Relaxed structures: Co4Ni5Pt

Shear strain was applied to Co4Ni5Pt between [100] and [001]. The strain is the decrease of the right angle between them, in hundredths of a radian. Indices refer to the conventional cell of the ordered crystal (Amm2). On the tetragonal axes of the simpler crystal in which Ni and Pt aren't told apart, [001] is of the type <001> and [100] is of the type <110>. Only the atoms relaxed in the strained cells.

Co4Ni5Pt (Amm2), spin-polarized, relaxed in PBEsol:
{"group": "Amm2", "cell": {"a": 3.508, "b": 3.506, "c": 17.772}, "sites": [["Co", "2a", 0, 0, 0.4011], ["Co", "2a", 0, 0, 0.5961], ["Co", "2b", 0.5, 0, 0.0961], ["Co", "2b", 0.5, 0, 0.9005], ["Ni", "2a", 0, 0, 0.8057], ["Ni", "2a", 0, 0, 0.9982], ["Ni", "2b", 0.5, 0, 0.3058], ["Ni", "2b", 0.5, 0, 0.4988], ["Ni", "2b", 0.5, 0, 0.698], ["Pt", "2a", 0, 0, 0.1998]]}

Co4Ni5Pt (Amm2), +1.8% shear strain between [100] and [001], spin-polarized, relaxed in PBEsol:
{"group": "Cm", "cell": {"a": 17.773, "b": 3.506, "c": 3.509, "beta": 91.03}, "sites": [["Co", "2a", 0.0961, 0, 0.499], ["Co", "2a", 0.0961, 0.5, 0.001], ["Co", "2a", 0.4005, 0.5, 0.4998], ["Co", "2a", 0.4011, 0, 0.0001], ["Ni", "2a", 0.1979, 0.5, 0.5017], ["Ni", "2a", 0.3057, 0.5, 0.9976], ["Ni", "2a", 0.3058, 0, 0.4994], ["Ni", "2a", 0.4982, 0.5, 0.9998], ["Ni", "2a", 0.4988, 0, 0.5001], ["Pt", "2a", 0.1998, 0, 0.0015]]}

Co4Ni5Pt (Amm2), +1.8% shear strain between [100] and [001], spin-polarized, relaxed in r2SCAN:
{"group": "Cm", "cell": {"a": 18.042, "b": 3.519, "c": 3.514, "beta": 91.03}, "sites": [["Co", "2a", 0.0991, 0.5, 0.9996], ["Co", "2a", 0.0996, 0, 0.5001], ["Co", "2a", 0.4037, 0, 0.9992], ["Co", "2a", 0.4038, 0.5, 0.5014], ["Ni", "2a", 0.0015, 0.5, 0.4997], ["Ni", "2a", 0.0017, 0, 0.0001], ["Ni", "2a", 0.195, 0.5, 0.4998], ["Ni", "2a", 0.1951, 0, 0.0017], ["Ni", "2a", 0.3009, 0, 0.4991], ["Pt", "2a", 0.2996, 0.5, 0.9994]]}

Co4Ni5Pt (Amm2), +3.6% shear strain between [100] and [001], spin-polarized, relaxed in PBEsol:
{"group": "Cm", "cell": {"a": 17.775, "b": 3.506, "c": 3.509, "beta": 92.06}, "sites": [["Co", "2a", 0.0961, 0, 0.4979], ["Co", "2a", 0.0961, 0.5, 0.0021], ["Co", "2a", 0.4005, 0.5, 0.4996], ["Co", "2a", 0.4011, 0, 0.0002], ["Ni", "2a", 0.1979, 0.5, 0.5034], ["Ni", "2a", 0.3058, 0.5, 0.9951], ["Ni", "2a", 0.3059, 0, 0.4988], ["Ni", "2a", 0.4982, 0.5, 0.9996], ["Ni", "2a", 0.4988, 0, 0.5002], ["Pt", "2a", 0.1997, 0, 0.003]]}

Co4Ni5Pt (Amm2), +3.6% shear strain between [100] and [001], spin-polarized, relaxed in r2SCAN:
{"group": "Cm", "cell": {"a": 18.045, "b": 3.519, "c": 3.514, "beta": 92.06}, "sites": [["Co", "2a", 0.0991, 0.5, 0.9991], ["Co", "2a", 0.0996, 0, 0.5001], ["Co", "2a", 0.4038, 0, 0.9983], ["Co", "2a", 0.4038, 0.5, 0.5027], ["Ni", "2a", 0.0015, 0.5, 0.4994], ["Ni", "2a", 0.0017, 0, 0.0003], ["Ni", "2a", 0.195, 0.5, 0.4997], ["Ni", "2a", 0.195, 0, 0.0035], ["Ni", "2a", 0.3009, 0, 0.4982], ["Pt", "2a", 0.2996, 0.5, 0.9987]]}

Co4Ni5Pt (Amm2), +5.4% shear strain between [100] and [001], spin-polarized, relaxed in PBEsol:
{"group": "Cm", "cell": {"a": 17.779, "b": 3.506, "c": 3.51, "beta": 93.09}, "sites": [["Co", "2a", 0.096, 0.5, 0.0033], ["Co", "2a", 0.0961, 0, 0.4969], ["Co", "2a", 0.4004, 0.5, 0.4994], ["Co", "2a", 0.4012, 0, 0.0004], ["Ni", "2a", 0.1978, 0.5, 0.5052], ["Ni", "2a", 0.3058, 0.5, 0.9925], ["Ni", "2a", 0.306, 0, 0.498], ["Ni", "2a", 0.4982, 0.5, 0.9994], ["Ni", "2a", 0.4988, 0, 0.5003], ["Pt", "2a", 0.1997, 0, 0.0046]]}

Co4Ni5Pt (Amm2), +5.4% shear strain between [100] and [001], spin-polarized, relaxed in r2SCAN:
{"group": "Cm", "cell": {"a": 18.048, "b": 3.519, "c": 3.515, "beta": 93.09}, "sites": [["Co", "2a", 0.0991, 0.5, 0.9987], ["Co", "2a", 0.0996, 0, 0.5002], ["Co", "2a", 0.4038, 0, 0.9975], ["Co", "2a", 0.4038, 0.5, 0.504], ["Ni", "2a", 0.0015, 0.5, 0.4991], ["Ni", "2a", 0.0018, 0, 0.0004], ["Ni", "2a", 0.1949, 0.5, 0.4997], ["Ni", "2a", 0.195, 0, 0.0053], ["Ni", "2a", 0.3009, 0, 0.4973], ["Pt", "2a", 0.2996, 0.5, 0.998]]}
